Relaxed structures from a DFT study of Be on Zr's site in ZrO2 (P21/c)

They can include metastable forms and reference structures, such as a clean host or a free molecule. Learned potentials proposed many of the starting structures, and made any amorphous part.

A periodic cell (BeO48Zr23, charge -1, net moment 1 μB), relaxed in HSE06:
72
Lattice="6.0144 -5.2253 -5.2696 6.0144 5.2253 -5.2696 3.4302 0 10.5104" pbc="T T T"
O 8.478 0.843 -7.086
Zr 10.291 -0.207 -6.843
Zr 7.324 2.351 -6.397
Zr 7.348 -2.867 -6.346
O 9.052 -1.721 -6.054
O 10.915 1.265 -5.351
O 6.027 3.858 -5.277
O 6.244 -1.288 -5.138
O 11.402 -1.26 -5.146
O 8.127 -3.499 -4.469
O 8.048 1.782 -4.446
Zr 9.829 -2.363 -4.2
Zr 9.774 2.867 -4.171
Zr 4.641 2.814 -4.061
Zr 6.901 0.196 -3.752
Zr 12.034 0.237 -3.76
O 8.659 -0.859 -3.452
O 5.332 1.259 -2.767
O 10.474 1.37 -2.759
O 5.183 -3.809 -2.626
O 5.855 -1.346 -2.519
O 10.982 -1.327 -2.509
O 5.667 3.733 -2.45
O 7.761 -4.264 -1.956
O 2.541 0.875 -1.853
O 12.803 0.908 -1.883
O 7.672 0.886 -1.844
Zr 14.56 -0.112 -1.608
Zr 4.239 -0.26 -1.545
Zr 9.381 -0.217 -1.543
Zr 6.459 -2.877 -1.156
Zr 6.465 2.374 -1.124
O 3.013 -1.745 -0.808
O 8.198 -1.717 -0.82
O 8.196 3.502 -0.829
O 4.918 1.256 -0.141
O 10.046 1.261 -0.131
O 5.357 -1.285 0.108
O 10.535 -1.284 0.101
O 7.272 -3.55 0.724
O 7.233 1.724 0.802
O 12.378 1.694 0.777
Zr 8.953 -2.395 1.057
Zr 8.938 2.838 1.1
Zr 6.043 0.216 1.509
Zr 11.18 0.206 1.518
O 7.745 -0.919 1.814
O 12.864 -0.915 1.813
O 2.69 -0.743 1.78
Be 1.9 0.587 1.797
O 7.76 4.355 1.794
O 9.673 -3.905 2.421
O 9.605 1.336 2.485
O 4.513 1.37 2.491
O 10.063 -1.37 2.738
O 10.106 3.877 2.718
O 4.938 -1.333 2.763
O 6.816 0.889 3.412
Zr 8.517 -0.264 3.737
Zr 3.395 -0.239 3.755
Zr 5.636 2.378 4.133
Zr 5.61 -2.833 4.169
O 7.435 3.512 4.444
O 7.292 -1.704 4.462
O 9.107 -3.842 4.962
O 9.202 1.221 5.125
O 4.09 1.26 5.095
O 4.505 -1.287 5.384
O 6.383 1.719 6.033
Zr 8.157 -2.502 6.36
Zr 5.236 0.183 6.773
O 6.928 -0.937 7.084

A periodic cell (BeO48Zr23, charge +2), relaxed in DD-RSH-CAM:
72
Lattice="6.0144 -5.2253 -5.2696 6.0144 5.2253 -5.2696 3.4302 0 10.5104" pbc="T T T"
Be 12.177 -0.112 -8.842
O 8.568 0.941 -7.1
Zr 10.202 -0.298 -6.782
Zr 7.4 2.404 -6.351
O 9.022 -1.774 -5.924
O 10.954 1.268 -5.445
O 11.404 -1.286 -5.141
O 6.226 -1.223 -5.142
O 6.061 4.204 -4.938
O 8.146 1.772 -4.417
O 8.15 -3.622 -4.296
Zr 9.973 2.628 -4.277
Zr 9.932 -2.378 -4.11
Zr 12.19 0.155 -3.758
Zr 6.948 0.215 -3.738
O 8.662 -0.914 -3.414
O 5.399 -4.041 -2.832
O 5.401 1.323 -2.764
O 10.607 1.263 -2.801
O 5.815 -1.388 -2.545
O 10.996 -1.381 -2.512
O 5.788 3.892 -2.487
O 7.911 -4.245 -2.137
O 7.722 0.889 -1.858
O 12.925 0.95 -1.947
O 2.572 0.927 -1.835
Zr 4.241 -0.228 -1.529
Zr 9.408 -0.246 -1.547
Zr 14.594 -0.189 -1.478
Zr 6.481 -2.812 -1.197
Zr 6.529 2.376 -1.138
O 8.21 3.589 -0.878
O 8.2 -1.756 -0.831
O 3.014 -1.607 -0.598
O 10.111 1.264 -0.173
O 4.977 1.246 -0.127
O 5.454 -1.348 0.062
O 10.499 -1.292 0.123
O 7.354 -3.687 0.559
O 12.455 1.612 0.701
O 7.307 1.692 0.725
Zr 8.956 -2.426 1.06
Zr 8.99 2.8 1.108
Zr 6.104 0.222 1.471
Zr 11.206 0.197 1.503
O 1.813 0.546 1.811
O 7.712 -1.006 1.854
O 12.838 -1.002 1.931
O 7.807 4.252 1.871
O 9.709 -3.905 2.425
O 4.54 1.291 2.49
O 9.672 1.318 2.454
O 4.683 -1.373 2.636
O 10.063 -1.358 2.751
O 10.111 3.868 2.843
O 6.865 0.909 3.335
Zr 8.528 -0.23 3.731
Zr 3.533 -0.218 3.866
Zr 10.725 -2.832 4.081
Zr 5.701 2.38 4.148
Zr 5.677 -2.902 4.156
O 7.258 -1.639 4.511
O 7.326 3.54 4.498
O 9.148 -3.752 4.942
O 4.137 1.253 5.12
O 9.283 1.336 5.105
O 4.531 -1.288 5.412
O 6.46 1.631 5.993
Zr 8.155 -2.46 6.315
Zr 8.101 2.831 6.36
Zr 5.275 0.202 6.822
O 6.889 -1.006 7.192

A periodic cell (BeO48Zr23, charge +1, net moment 1 μB), relaxed in DD-RSH-CAM:
72
Lattice="6.0144 -5.2253 -5.2696 6.0144 5.2253 -5.2696 3.4302 0 10.5104" pbc="T T T"
O 8.56 0.887 -7.095
Zr 10.184 -0.289 -6.792
Zr 7.322 2.444 -6.356
O 9.029 -1.784 -5.968
O 10.947 1.246 -5.387
O 6.164 3.827 -5.306
O 11.41 -1.289 -5.152
O 6.247 -1.301 -5.147
O 8.115 -3.649 -4.404
O 8.12 1.777 -4.413
Zr 9.941 2.641 -4.287
Zr 9.95 -2.362 -4.152
Zr 6.931 0.193 -3.744
Zr 12.162 0.192 -3.728
O 8.657 -0.941 -3.439
Be 6.58 -5.038 -2.81
O 10.568 1.288 -2.771
O 5.413 1.384 -2.771
O 5.43 -3.937 -2.719
O 5.843 -1.355 -2.531
O 10.995 -1.363 -2.532
O 5.889 3.97 -2.503
O 12.87 0.9 -1.885
O 7.707 0.845 -1.85
O 2.556 0.891 -1.839
O 7.632 -4.499 -1.709
Zr 9.415 -0.239 -1.553
Zr 4.256 -0.239 -1.549
Zr 14.612 -0.227 -1.536
Zr 6.525 -2.822 -1.123
Zr 6.543 2.377 -1.14
O 8.263 3.466 -0.881
O 8.252 -1.783 -0.839
O 3.049 -1.672 -0.694
O 10.109 1.265 -0.153
O 4.949 1.248 -0.129
O 5.436 -1.317 0.072
O 10.517 -1.265 0.125
O 7.267 1.71 0.749
O 12.44 1.662 0.732
O 7.255 -3.496 0.785
Zr 8.962 -2.39 1.089
Zr 9.002 2.807 1.063
O 1.873 0.387 1.303
Zr 6.057 0.225 1.485
Zr 11.229 0.217 1.516
O 7.727 -0.922 1.826
O 7.814 4.297 1.823
O 12.899 -0.971 1.896
O 9.712 -3.895 2.42
O 4.457 1.327 2.495
O 9.663 1.334 2.469
O 4.619 -1.333 2.597
O 10.057 -1.358 2.743
O 10.148 3.873 2.683
O 6.808 0.899 3.361
Zr 8.509 -0.228 3.726
Zr 3.428 -0.148 3.851
Zr 10.703 -2.853 4.06
Zr 5.653 -2.877 4.157
Zr 5.678 2.403 4.171
O 7.283 -1.676 4.471
O 7.26 3.59 4.493
O 9.145 -3.836 4.94
O 9.26 1.212 5.11
O 4.109 1.273 5.141
O 4.539 -1.261 5.349
O 6.471 1.674 5.999
Zr 8.187 -2.485 6.319
Zr 8.162 2.875 6.306
Zr 5.288 0.197 6.786
O 6.95 -0.964 7.123

A periodic cell (BeO48Zr23), relaxed in DD-RSH-CAM:
72
Lattice="6.0144 -5.2253 -5.2696 6.0144 5.2253 -5.2696 3.4302 0 10.5104" pbc="T T T"
O 8.497 0.86 -7.113
Zr 10.277 -0.152 -6.839
Zr 7.358 2.402 -6.369
O 8.986 -1.845 -5.906
O 10.973 1.263 -5.334
O 11.382 -1.25 -5.15
O 6.258 -1.242 -5.17
O 6.321 3.984 -5.049
O 8.164 1.633 -4.548
Zr 4.753 -2.449 -4.163
Zr 9.953 -2.312 -4.155
Zr 9.819 2.802 -4.171
Zr 6.928 0.226 -3.766
Zr 12.133 0.266 -3.75
Be 7.093 4.636 -3.713
O 7.474 -4.179 -3.557
O 8.629 -0.966 -3.399
O 5.397 1.382 -2.79
O 10.56 1.355 -2.761
O 5.076 -3.726 -2.547
O 5.838 -1.281 -2.545
O 10.993 -1.317 -2.528
O 5.852 3.935 -2.521
O 7.786 -4.13 -2.149
O 12.925 1.02 -1.955
O 7.747 0.973 -1.915
O 2.511 0.916 -1.825
Zr 4.207 -0.214 -1.559
Zr 9.399 -0.201 -1.553
Zr 14.606 -0.161 -1.519
Zr 6.399 -2.793 -1.164
Zr 6.523 2.409 -1.153
O 3.048 -1.704 -0.767
O 8.154 -1.63 -0.796
O 8.149 3.638 -0.723
O 4.945 1.286 -0.172
O 10.111 1.292 -0.16
O 5.37 -1.273 0.097
O 10.519 -1.253 0.093
O 7.355 -3.624 0.567
O 7.286 1.699 0.716
O 12.467 1.663 0.72
Zr 8.944 -2.377 0.997
Zr 8.958 2.88 1.101
Zr 6.079 0.238 1.467
Zr 11.216 0.253 1.496
O 7.72 -0.953 1.846
O 12.88 -0.952 1.909
O 7.757 4.303 1.901
O 2.51 -1.162 1.968
O 9.698 -3.866 2.354
O 4.518 1.355 2.409
O 9.661 1.367 2.451
O 4.928 -1.306 2.745
O 10.051 -1.319 2.695
O 10.094 3.911 2.768
O 6.86 0.975 3.338
Zr 3.39 -0.248 3.668
Zr 8.503 -0.198 3.716
Zr 10.695 -2.76 3.984
Zr 5.677 2.413 4.146
Zr 5.662 -2.815 4.157
O 7.292 -1.612 4.508
O 7.359 3.62 4.526
O 9.196 -3.765 4.923
O 4.115 1.287 5.019
O 9.222 1.301 5.094
O 4.504 -1.262 5.386
O 6.436 1.711 5.996
Zr 8.152 2.906 6.359
Zr 5.247 0.226 6.734
O 6.913 -0.918 7.108

A periodic cell (BeO48Zr23, charge -1, net moment 1 μB), relaxed in DD-RSH-CAM:
72
Lattice="6.0144 -5.2253 -5.2696 6.0144 5.2253 -5.2696 3.4302 0 10.5104" pbc="T T T"
O 8.506 0.901 -7.101
Zr 10.262 -0.212 -6.8
Zr 7.315 -2.879 -6.382
Zr 7.355 2.413 -6.38
O 8.984 -1.727 -5.992
O 10.912 1.261 -5.323
O 11.321 -1.298 -5.085
O 6.216 -1.238 -5.114
O 6.42 4.145 -5.099
O 8.095 -3.817 -4.608
O 8.13 1.705 -4.489
Zr 9.724 -2.468 -4.193
Zr 9.802 2.821 -4.137
Zr 4.754 2.944 -4.123
Zr 6.916 0.231 -3.745
Zr 12.044 0.192 -3.734
O 8.581 -0.989 -3.385
O 5.375 1.322 -2.802
O 10.498 1.328 -2.753
O 5.222 -3.769 -2.579
O 5.814 -1.286 -2.498
O 10.939 -1.349 -2.469
O 5.651 3.778 -2.391
O 2.555 0.922 -1.927
O 7.709 0.933 -1.884
O 12.848 0.934 -1.912
O 7.774 -4.192 -1.713
Zr 4.225 -0.209 -1.57
Zr 9.372 -0.239 -1.524
Zr 14.589 -0.158 -1.543
Zr 6.348 -2.778 -1.088
Zr 6.474 2.39 -1.119
O 3.044 -1.682 -0.757
O 8.18 3.545 -0.786
O 8.139 -1.658 -0.746
O 4.943 1.252 -0.165
O 10.086 1.26 -0.137
O 5.358 -1.289 0.138
O 10.501 -1.284 0.139
O 7.282 -3.591 0.693
O 7.271 1.688 0.761
O 12.412 1.679 0.761
Be 1.601 -0.119 0.896
Zr 8.934 -2.392 1.073
Zr 8.952 2.852 1.099
Zr 6.071 0.237 1.507
Zr 11.189 0.223 1.532
O 2.606 -0.872 1.838
O 7.719 -0.95 1.878
O 12.878 -0.902 1.859
O 7.736 4.29 1.868
O 9.689 -3.906 2.401
O 4.514 1.315 2.46
O 9.633 1.349 2.475
O 10.09 3.885 2.739
O 4.926 -1.366 2.763
O 10.041 -1.346 2.759
O 6.849 0.953 3.374
Zr 3.432 -0.267 3.711
Zr 8.516 -0.232 3.749
Zr 5.65 -2.856 4.174
Zr 5.687 2.418 4.163
O 7.263 -1.632 4.506
O 7.408 3.593 4.525
O 9.053 -3.758 4.923
O 4.127 1.265 5.064
O 9.24 1.338 5.105
O 4.493 -1.274 5.376
O 6.457 1.738 6.012
Zr 8.149 -2.469 6.372
Zr 5.26 0.238 6.728
O 6.901 -0.942 7.104

A periodic cell (BeO48Zr23, charge -2), relaxed in DD-RSH-CAM:
72
Lattice="6.0144 -5.2253 -5.2696 6.0144 5.2253 -5.2696 3.4302 0 10.5104" pbc="T T T"
O 8.481 0.868 -7.106
Zr 10.261 -0.207 -6.837
Zr 7.305 2.415 -6.363
Zr 7.335 -2.888 -6.343
O 9.026 -1.7 -6.019
O 10.948 1.26 -5.353
O 6.126 3.822 -5.294
O 6.229 -1.295 -5.116
O 11.386 -1.27 -5.118
O 8.152 -3.538 -4.497
O 8.094 1.745 -4.465
Zr 9.817 -2.355 -4.191
Zr 9.791 2.864 -4.172
Zr 6.902 0.21 -3.756
Zr 12.059 0.231 -3.738
O 8.621 -0.898 -3.412
O 5.363 1.28 -2.797
O 10.499 1.361 -2.771
O 5.184 -3.792 -2.618
O 5.846 -1.337 -2.503
O 10.931 -1.319 -2.495
O 5.631 3.74 -2.428
O 7.785 -4.24 -1.991
O 2.556 0.89 -1.871
O 7.691 0.92 -1.871
O 12.842 0.941 -1.909
Zr 4.246 -0.254 -1.553
Zr 9.364 -0.224 -1.53
Zr 14.571 -0.224 -1.527
Zr 6.465 -2.887 -1.157
Zr 6.456 2.381 -1.139
O 3.041 -1.732 -0.791
O 8.171 -1.697 -0.786
O 8.175 3.54 -0.805
O 4.936 1.26 -0.162
O 10.07 1.269 -0.15
O 5.36 -1.28 0.124
O 10.48 -1.279 0.138
O 7.298 -3.596 0.695
O 7.261 1.69 0.758
O 12.394 1.679 0.753
Zr 8.947 -2.406 1.08
Zr 8.944 2.841 1.09
Zr 6.058 0.229 1.507
Zr 11.19 0.22 1.534
O 7.727 -0.95 1.847
O 12.86 -0.91 1.831
O 2.713 -0.763 1.812
Be 1.906 0.565 1.785
O 7.738 4.287 1.86
O 9.692 -3.912 2.425
O 9.61 1.347 2.473
O 4.53 1.362 2.466
O 10.101 3.881 2.703
O 10.046 -1.371 2.764
O 4.943 -1.338 2.781
O 6.841 0.925 3.377
Zr 8.513 -0.261 3.742
Zr 3.407 -0.237 3.758
Zr 5.643 2.398 4.147
Zr 5.636 -2.847 4.158
O 7.279 -1.67 4.494
O 7.224 3.605 4.496
O 9.096 -3.837 4.955
O 9.221 1.212 5.106
O 4.091 1.265 5.095
O 4.493 -1.278 5.387
O 6.423 1.687 6
Zr 8.13 2.888 6.346
Zr 8.152 -2.495 6.366
Zr 5.246 0.211 6.765
O 6.917 -0.952 7.11

A periodic cell (BeO48Zr23, charge -1, net moment 1 μB), relaxed in DD-RSH-CAM:
72
Lattice="6.0144 -5.2253 -5.2696 6.0144 5.2253 -5.2696 3.4302 0 10.5104" pbc="T T T"
O 8.496 0.864 -7.12
Zr 10.286 -0.209 -6.842
Zr 7.338 2.34 -6.405
Zr 7.351 -2.869 -6.345
O 9.035 -1.694 -6.028
O 10.934 1.267 -5.365
O 6.038 3.855 -5.255
O 6.226 -1.293 -5.121
O 11.388 -1.26 -5.133
O 8.155 -3.519 -4.495
O 8.072 1.752 -4.477
Zr 9.828 -2.355 -4.198
Zr 9.769 2.873 -4.168
Zr 6.904 0.198 -3.755
Zr 12.036 0.244 -3.766
O 8.639 -0.887 -3.423
O 5.343 1.251 -2.784
O 10.488 1.37 -2.774
O 5.191 -3.806 -2.629
O 5.838 -1.342 -2.506
O 10.965 -1.317 -2.498
O 5.634 3.715 -2.435
O 7.789 -4.225 -1.979
O 2.554 0.898 -1.878
O 7.686 0.912 -1.874
O 12.82 0.94 -1.917
Zr 14.542 -0.119 -1.603
Zr 4.233 -0.261 -1.543
Zr 9.374 -0.218 -1.542
Zr 6.463 -2.877 -1.16
Zr 6.47 2.368 -1.127
O 3.001 -1.724 -0.786
O 8.179 -1.688 -0.791
O 8.179 3.527 -0.803
O 4.936 1.258 -0.155
O 10.063 1.264 -0.147
O 5.338 -1.284 0.122
O 10.515 -1.287 0.114
O 7.289 -3.574 0.695
O 12.394 1.665 0.748
O 7.252 1.698 0.774
Zr 8.946 -2.395 1.06
Zr 8.931 2.841 1.103
Zr 6.05 0.219 1.508
Zr 11.182 0.205 1.509
O 7.728 -0.945 1.841
O 12.843 -0.941 1.839
O 2.687 -0.752 1.808
Be 1.92 0.602 1.801
O 7.74 4.332 1.819
O 9.679 -3.913 2.41
O 9.625 1.332 2.467
O 4.537 1.374 2.476
O 10.083 3.876 2.737
O 10.048 -1.37 2.751
O 4.926 -1.329 2.781
O 6.837 0.912 3.385
Zr 8.51 -0.27 3.74
Zr 3.393 -0.238 3.761
Zr 5.65 2.383 4.129
Zr 5.614 -2.834 4.165
O 7.275 -1.681 4.49
O 7.425 3.527 4.481
O 9.111 -3.834 4.944
O 9.225 1.22 5.105
O 4.109 1.263 5.081
O 4.488 -1.29 5.399
O 6.396 1.687 6.011
Zr 8.148 -2.502 6.363
Zr 8.049 2.807 6.454
Zr 5.232 0.182 6.776
O 6.907 -0.963 7.114
